Relaxed structures: Ni3GeSi2

A uniaxial stress strained Ni3GeSi2 along [001]. Positive strain is tensile. Indices refer to the conventional cell of the ordered crystal (Pm). On the tetragonal axes of the simpler crystal in which Si and Ge aren't told apart, [001] is of the type <201>. The atoms and the rest of the lattice relaxed, so that the only stress is the imposed one.

Ni3GeSi2 (Pm), relaxed in PBEsol (VASP):
{"group": "Pm", "cell": {"a": 5.714, "b": 3.115, "c": 7.982, "beta": 91.77}, "sites": [["Ge", "1b", 0.6054, 0.5, 0.4447], ["Ge", "1b", 0.9421, 0.5, 0.7819], ["Ni", "1a", 0.2379, 0, 0.8946], ["Ni", "1a", 0.5535, 0, 0.2104], ["Ni", "1a", 0.9001, 0, 0.5494], ["Ni", "1b", 0.274, 0.5, 0.6153], ["Ni", "1b", 0.6034, 0.5, 0.9496], ["Ni", "1b", 0.9391, 0.5, 0.277], ["Si", "1a", 0.2221, 0, 0.3838], ["Si", "1a", 0.5579, 0, 0.7224], ["Si", "1a", 0.8941, 0, 0.0561], ["Si", "1b", 0.2703, 0.5, 0.1149]]}

Ni3GeSi2 (Pm), relaxed in LDA (CP2K):
{"group": "Pm", "cell": {"a": 5.645, "b": 3.084, "c": 7.897, "beta": 91.54}, "sites": [["Ge", "1b", 0.6066, 0.5, 0.4441], ["Ge", "1b", 0.9433, 0.5, 0.7813], ["Ni", "1a", 0.2382, 0, 0.8943], ["Ni", "1a", 0.5541, 0, 0.2102], ["Ni", "1a", 0.9004, 0, 0.5493], ["Ni", "1b", 0.2734, 0.5, 0.6156], ["Ni", "1b", 0.6028, 0.5, 0.9498], ["Ni", "1b", 0.9383, 0.5, 0.2775], ["Si", "1a", 0.2216, 0, 0.3842], ["Si", "1a", 0.5572, 0, 0.7227], ["Si", "1a", 0.8932, 0, 0.0564], ["Si", "1b", 0.2709, 0.5, 0.1146]]}

Ni3GeSi2 (Pm), -2% uniaxial strain along [001], relaxed in r2SCAN (VASP):
{"group": "Pm", "cell": {"a": 5.644, "b": 3.238, "c": 7.829, "beta": 93.35}, "sites": [["Ge", "1b", 0.6037, 0.5, 0.4435], ["Ge", "1b", 0.944, 0.5, 0.7825], ["Ni", "1a", 0.2409, 0, 0.8979], ["Ni", "1a", 0.5498, 0, 0.208], ["Ni", "1a", 0.8998, 0, 0.5494], ["Ni", "1b", 0.2765, 0.5, 0.6171], ["Ni", "1b", 0.6041, 0.5, 0.9489], ["Ni", "1b", 0.9368, 0.5, 0.2754], ["Si", "1a", 0.2209, 0, 0.3834], ["Si", "1a", 0.5604, 0, 0.7224], ["Si", "1a", 0.8944, 0, 0.0557], ["Si", "1b", 0.2686, 0.5, 0.1159]]}

Ni3GeSi2 (Pm), -2% uniaxial strain along [001], relaxed in PBEsol (VASP):
{"group": "Pm", "cell": {"a": 5.652, "b": 3.218, "c": 7.826, "beta": 93.64}, "sites": [["Ge", "1b", 0.6046, 0.5, 0.4436], ["Ge", "1b", 0.9437, 0.5, 0.7822], ["Ni", "1a", 0.2403, 0, 0.8972], ["Ni", "1a", 0.5508, 0, 0.2083], ["Ni", "1a", 0.9004, 0, 0.5492], ["Ni", "1b", 0.2758, 0.5, 0.6169], ["Ni", "1b", 0.6036, 0.5, 0.9489], ["Ni", "1b", 0.9373, 0.5, 0.276], ["Si", "1a", 0.2213, 0, 0.3842], ["Si", "1a", 0.5595, 0, 0.7224], ["Si", "1a", 0.8935, 0, 0.0557], ["Si", "1b", 0.2691, 0.5, 0.1155]]}

Ni3GeSi2 (Pm), -2% uniaxial strain along [001], relaxed in LDA (CP2K):
{"group": "Pm", "cell": {"a": 5.58, "b": 3.191, "c": 7.742, "beta": 93.45}, "sites": [["Ge", "1b", 0.6057, 0.5, 0.443], ["Ge", "1b", 0.9451, 0.5, 0.7817], ["Ni", "1a", 0.2409, 0, 0.8971], ["Ni", "1a", 0.551, 0, 0.2079], ["Ni", "1a", 0.9008, 0, 0.5492], ["Ni", "1b", 0.2755, 0.5, 0.6174], ["Ni", "1b", 0.603, 0.5, 0.9489], ["Ni", "1b", 0.9363, 0.5, 0.2763], ["Si", "1a", 0.2207, 0, 0.3847], ["Si", "1a", 0.5589, 0, 0.7226], ["Si", "1a", 0.8925, 0, 0.056], ["Si", "1b", 0.2696, 0.5, 0.1152]]}

Ni3GeSi2 (Pm), -1% uniaxial strain along [001], relaxed in r2SCAN (VASP):
{"group": "Pm", "cell": {"a": 5.694, "b": 3.167, "c": 7.908, "beta": 92.03}, "sites": [["Ge", "1b", 0.6044, 0.5, 0.4444], ["Ge", "1b", 0.9423, 0.5, 0.7823], ["Ni", "1a", 0.2388, 0, 0.8956], ["Ni", "1a", 0.5518, 0, 0.2093], ["Ni", "1a", 0.8996, 0, 0.5492], ["Ni", "1b", 0.275, 0.5, 0.6161], ["Ni", "1b", 0.6037, 0.5, 0.9495], ["Ni", "1b", 0.9386, 0.5, 0.2767], ["Si", "1a", 0.2221, 0, 0.3832], ["Si", "1a", 0.5594, 0, 0.7222], ["Si", "1a", 0.8951, 0, 0.056], ["Si", "1b", 0.2693, 0.5, 0.1154]]}

Ni3GeSi2 (Pm), -1% uniaxial strain along [001], relaxed in PBEsol (VASP):
{"group": "Pm", "cell": {"a": 5.701, "b": 3.148, "c": 7.905, "beta": 92.36}, "sites": [["Ge", "1b", 0.605, 0.5, 0.4444], ["Ge", "1b", 0.9423, 0.5, 0.782], ["Ni", "1a", 0.2385, 0, 0.8951], ["Ni", "1a", 0.5525, 0, 0.2096], ["Ni", "1a", 0.9001, 0, 0.549], ["Ni", "1b", 0.2745, 0.5, 0.616], ["Ni", "1b", 0.6035, 0.5, 0.9495], ["Ni", "1b", 0.9388, 0.5, 0.277], ["Si", "1a", 0.2222, 0, 0.384], ["Si", "1a", 0.5587, 0, 0.7223], ["Si", "1a", 0.8942, 0, 0.0561], ["Si", "1b", 0.2697, 0.5, 0.1151]]}

Ni3GeSi2 (Pm), -1% uniaxial strain along [001], relaxed in LDA (CP2K):
{"group": "Pm", "cell": {"a": 5.632, "b": 3.118, "c": 7.82, "beta": 92.1}, "sites": [["Ge", "1b", 0.6061, 0.5, 0.4438], ["Ge", "1b", 0.9435, 0.5, 0.7814], ["Ni", "1a", 0.2388, 0, 0.8947], ["Ni", "1a", 0.5531, 0, 0.2094], ["Ni", "1a", 0.9003, 0, 0.549], ["Ni", "1b", 0.274, 0.5, 0.6163], ["Ni", "1b", 0.6029, 0.5, 0.9497], ["Ni", "1b", 0.9381, 0.5, 0.2775], ["Si", "1a", 0.2217, 0, 0.3844], ["Si", "1a", 0.558, 0, 0.7226], ["Si", "1a", 0.8933, 0, 0.0564], ["Si", "1b", 0.2704, 0.5, 0.1147]]}

Ni3GeSi2 (Pm), +1% uniaxial strain along [001], relaxed in r2SCAN (VASP):
{"group": "Pm", "cell": {"a": 5.725, "b": 3.095, "c": 8.069, "beta": 90.85}, "sites": [["Ge", "1b", 0.6054, 0.5, 0.445], ["Ge", "1b", 0.9416, 0.5, 0.7819], ["Ni", "1a", 0.2374, 0, 0.8949], ["Ni", "1a", 0.5537, 0, 0.2109], ["Ni", "1a", 0.8997, 0, 0.5496], ["Ni", "1b", 0.274, 0.5, 0.6149], ["Ni", "1b", 0.6035, 0.5, 0.9496], ["Ni", "1b", 0.9395, 0.5, 0.2767], ["Si", "1a", 0.2221, 0, 0.3829], ["Si", "1a", 0.5578, 0, 0.7223], ["Si", "1a", 0.8949, 0, 0.0561], ["Si", "1b", 0.2704, 0.5, 0.1151]]}

Ni3GeSi2 (Pm), +1% uniaxial strain along [001], relaxed in PBEsol (VASP):
{"group": "Pm", "cell": {"a": 5.735, "b": 3.073, "c": 8.065, "beta": 91.11}, "sites": [["Ge", "1b", 0.6059, 0.5, 0.4448], ["Ge", "1b", 0.9419, 0.5, 0.7817], ["Ni", "1a", 0.2373, 0, 0.8943], ["Ni", "1a", 0.5542, 0, 0.2109], ["Ni", "1a", 0.9001, 0, 0.5496], ["Ni", "1b", 0.2737, 0.5, 0.6149], ["Ni", "1b", 0.6034, 0.5, 0.9497], ["Ni", "1b", 0.9395, 0.5, 0.277], ["Si", "1a", 0.2221, 0, 0.3837], ["Si", "1a", 0.5573, 0, 0.7225], ["Si", "1a", 0.894, 0, 0.0562], ["Si", "1b", 0.2707, 0.5, 0.1148]]}

Ni3GeSi2 (Pm), +1% uniaxial strain along [001], relaxed in LDA (CP2K):
{"group": "Pm", "cell": {"a": 5.663, "b": 3.045, "c": 7.978, "beta": 90.92}, "sites": [["Ge", "1b", 0.607, 0.5, 0.4443], ["Ge", "1b", 0.9431, 0.5, 0.7811], ["Ni", "1a", 0.2376, 0, 0.894], ["Ni", "1a", 0.5549, 0, 0.2109], ["Ni", "1a", 0.9004, 0, 0.5495], ["Ni", "1b", 0.273, 0.5, 0.6151], ["Ni", "1b", 0.6027, 0.5, 0.9498], ["Ni", "1b", 0.9387, 0.5, 0.2774], ["Si", "1a", 0.2215, 0, 0.3842], ["Si", "1a", 0.5565, 0, 0.7228], ["Si", "1a", 0.8931, 0, 0.0564], ["Si", "1b", 0.2714, 0.5, 0.1145]]}

Ni3GeSi2 (Pm), +2% uniaxial strain along [001], relaxed in r2SCAN (VASP):
{"group": "Pm", "cell": {"a": 5.743, "b": 3.056, "c": 8.149, "beta": 90.44}, "sites": [["Ge", "1b", 0.6058, 0.5, 0.445], ["Ge", "1b", 0.9416, 0.5, 0.7816], ["Ni", "1a", 0.2369, 0, 0.8949], ["Ni", "1a", 0.5538, 0, 0.2111], ["Ni", "1a", 0.8996, 0, 0.5499], ["Ni", "1b", 0.2741, 0.5, 0.6145], ["Ni", "1b", 0.6037, 0.5, 0.9495], ["Ni", "1b", 0.9399, 0.5, 0.2767], ["Si", "1a", 0.222, 0, 0.3831], ["Si", "1a", 0.5572, 0, 0.7226], ["Si", "1a", 0.8946, 0, 0.0563], ["Si", "1b", 0.2706, 0.5, 0.1148]]}

Ni3GeSi2 (Pm), +2% uniaxial strain along [001], relaxed in PBEsol (VASP):
{"group": "Pm", "cell": {"a": 5.755, "b": 3.033, "c": 8.145, "beta": 90.67}, "sites": [["Ge", "1b", 0.6063, 0.5, 0.4448], ["Ge", "1b", 0.9419, 0.5, 0.7813], ["Ni", "1a", 0.2368, 0, 0.8943], ["Ni", "1a", 0.5543, 0, 0.2112], ["Ni", "1a", 0.9, 0, 0.5497], ["Ni", "1b", 0.2738, 0.5, 0.6146], ["Ni", "1b", 0.6036, 0.5, 0.9496], ["Ni", "1b", 0.9399, 0.5, 0.2769], ["Si", "1a", 0.222, 0, 0.3839], ["Si", "1a", 0.5567, 0, 0.7228], ["Si", "1a", 0.8937, 0, 0.0563], ["Si", "1b", 0.271, 0.5, 0.1146]]}

Ni3GeSi2 (Pm), +2% uniaxial strain along [001], relaxed in LDA (CP2K):
{"group": "Pm", "cell": {"a": 5.683, "b": 3.005, "c": 8.058, "beta": 90.49}, "sites": [["Ge", "1b", 0.6075, 0.5, 0.4442], ["Ge", "1b", 0.9431, 0.5, 0.7808], ["Ni", "1a", 0.2369, 0, 0.8938], ["Ni", "1a", 0.5551, 0, 0.2113], ["Ni", "1a", 0.9003, 0, 0.5497], ["Ni", "1b", 0.2732, 0.5, 0.6148], ["Ni", "1b", 0.6029, 0.5, 0.9498], ["Ni", "1b", 0.9392, 0.5, 0.2774], ["Si", "1a", 0.2214, 0, 0.3844], ["Si", "1a", 0.5559, 0, 0.7231], ["Si", "1a", 0.8928, 0, 0.0566], ["Si", "1b", 0.2717, 0.5, 0.1142]]}

Ni3GeSi2 (Pm), +2% uniaxial strain along [001], other dimensions held, relaxed in r2SCAN (VASP):
{"group": "Pm", "cell": {"a": 5.707, "b": 3.134, "c": 8.148, "beta": 91.5}, "sites": [["Ge", "1b", 0.6059, 0.5, 0.4449], ["Ge", "1b", 0.9427, 0.5, 0.7819], ["Ni", "1a", 0.2378, 0, 0.8967], ["Ni", "1a", 0.5529, 0, 0.211], ["Ni", "1a", 0.8999, 0, 0.5504], ["Ni", "1b", 0.2746, 0.5, 0.6143], ["Ni", "1b", 0.6041, 0.5, 0.9492], ["Ni", "1b", 0.939, 0.5, 0.2754], ["Si", "1a", 0.221, 0, 0.3826], ["Si", "1a", 0.5572, 0, 0.7225], ["Si", "1a", 0.8941, 0, 0.0559], ["Si", "1b", 0.2707, 0.5, 0.1151]]}

Ni3GeSi2 (Pm), +2% uniaxial strain along [001], other dimensions held, relaxed in PBEsol (VASP):
{"group": "Pm", "cell": {"a": 5.715, "b": 3.114, "c": 8.145, "beta": 91.78}, "sites": [["Ge", "1b", 0.6064, 0.5, 0.4447], ["Ge", "1b", 0.9429, 0.5, 0.7817], ["Ni", "1a", 0.2378, 0, 0.8962], ["Ni", "1a", 0.5536, 0, 0.2111], ["Ni", "1a", 0.9004, 0, 0.5503], ["Ni", "1b", 0.2741, 0.5, 0.6142], ["Ni", "1b", 0.6038, 0.5, 0.9492], ["Ni", "1b", 0.9389, 0.5, 0.2756], ["Si", "1a", 0.221, 0, 0.3834], ["Si", "1a", 0.5566, 0, 0.7227], ["Si", "1a", 0.8933, 0, 0.0559], ["Si", "1b", 0.2711, 0.5, 0.1149]]}

Ni3GeSi2 (Pm), +2% uniaxial strain along [001], other dimensions held, relaxed in LDA (CP2K):
{"group": "Pm", "cell": {"a": 5.645, "b": 3.084, "c": 8.057, "beta": 91.55}, "sites": [["Ge", "1b", 0.6078, 0.5, 0.4442], ["Ge", "1b", 0.9442, 0.5, 0.7812], ["Ni", "1a", 0.2382, 0, 0.8958], ["Ni", "1a", 0.5544, 0, 0.2111], ["Ni", "1a", 0.9009, 0, 0.5502], ["Ni", "1b", 0.2733, 0.5, 0.6144], ["Ni", "1b", 0.603, 0.5, 0.9494], ["Ni", "1b", 0.9381, 0.5, 0.2761], ["Si", "1a", 0.2204, 0, 0.3839], ["Si", "1a", 0.5557, 0, 0.7229], ["Si", "1a", 0.8922, 0, 0.0562], ["Si", "1b", 0.2719, 0.5, 0.1146]]}
